Orthorhombic EuCoC4 from first principles

The starting structure is that of ScNiB4 (Pbam), with Sc replaced by Eu, Ni replaced by Co, and B replaced by C.

Method
VASP relaxed the atoms and the lattice in PBE+U, with PBE PAW potentials (C, Co, Eu), a 520 eV cutoff, Gaussian smearing of 0.1 eV, U = 6 eV on Eu f and 5×3×6 k-points along the computed cell's own vectors. The spins are collinear and spin–orbit coupling is left out, so no moment has an orbital part. An atom's moment is the part within a sphere round it, so the atoms' moments needn't add up to the cell's. In a test, such moments on V to Ni lay typically 0.2 to 0.4 μB from measured ordered moments. In a test, a search of spin orders like the one below ended with antiparallel spins for three in four known antiferromagnets, and with parallel ones for seven in eight ferromagnets.

Computing times, on virtual CPUs of a shared server
Method | k-points | Work | Runs | Total CPU time
PBE+U (VASP) | 5×3×6 | 1 cell of 24 atoms, relaxed | 14 | 48 h
A total includes any relaxation, mostly from another method's geometry, and further runs for band edges, spin states, other properties or references, whose cells and meshes can differ.

A machine-learned potential finds that the relaxed structure, once disturbed, distorts and gains about 322 meV per atom or more. The atoms moved far, or the cell changed much in shape, as it relaxed. So its bonds may not be those of the starting structure. The PBE+U formation energy is against the pure elements, each relaxed by the same method, and has no fitted corrections. In a test on known compounds, such values lay typically 0.05 eV per atom from measured enthalpies, and over 0.18 in one case of ten.

Structure
The crystal is orthorhombic (Pbam). Its 24-atom cell in JSON:
{"lattice_angstrom": [[4.9691, 0.0, 0.0], [0.0, 9.6046, 0.0], [0.0, 0.0, 5.5015]], "species": ["C", "C", "C", "C", "C", "C", "C", "C", "C", "C", "C", "C", "C", "C", "C", "C", "Co", "Co", "Co", "Co", "Eu", "Eu", "Eu", "Eu"], "fractional": [[0.7896, 0.1849, 0.5], [0.2104, 0.8151, 0.5], [0.2896, 0.3151, 0.5], [0.7104, 0.6849, 0.5], [0.8642, 0.0309, 0.5], [0.1358, 0.9691, 0.5], [0.3642, 0.4691, 0.5], [0.6358, 0.5309, 0.5], [0.8873, 0.4524, 0.5], [0.1127, 0.5476, 0.5], [0.3873, 0.0476, 0.5], [0.6127, 0.9524, 0.5], [0.979, 0.3066, 0.5], [0.021, 0.6934, 0.5], [0.479, 0.1934, 0.5], [0.521, 0.8066, 0.5], [0.6312, 0.0883, 0.0], [0.3688, 0.9117, 0.0], [0.1312, 0.4117, 0.0], [0.8688, 0.5883, 0.0], [0.6205, 0.3481, 0.0], [0.3795, 0.6519, 0.0], [0.1205, 0.1519, 0.0], [0.8795, 0.8481, 0.0]]}

Spin moments in μB, in the same order of atoms:
PBE+U: 0.00 0.00 0.00 0.00 0.00 0.00 0.00 0.00 0.00 0.00 0.00 0.00 −0.01 −0.01 −0.01 −0.01 −1.09 −1.09 −1.09 −1.09 6.82 6.82 6.82 6.82

Results
Net spin moment of the 24-atom cell: PBE+U gives 24.43 μB
Formation energy: PBE+U gives 0.668 eV/atom
Volume: PBE+U gives 10.94 Å³ per atom

In PBE+U the state given has antiparallel spins that don't cancel, and no gap or one of under 0.1 eV. Its spins started with sizes of 2.5 μB on Co and 7 μB on Eu. The crystal was first relaxed from a start with the spin of Eu opposed to those of the 3d metals, and two other patterns of signs were then tried at that geometry. The first state is the one given. The nearest other had antiparallel spins that cancel, and lay 66 meV per atom of Co or Eu above it. An order that wasn't tried may lie lower. The relaxation kept the symmetry of the atoms and their starting spins. Any distortions of under 0.02 Å were then averaged out.

As the formation energy is positive, the crystal is unstable against its elements in this method.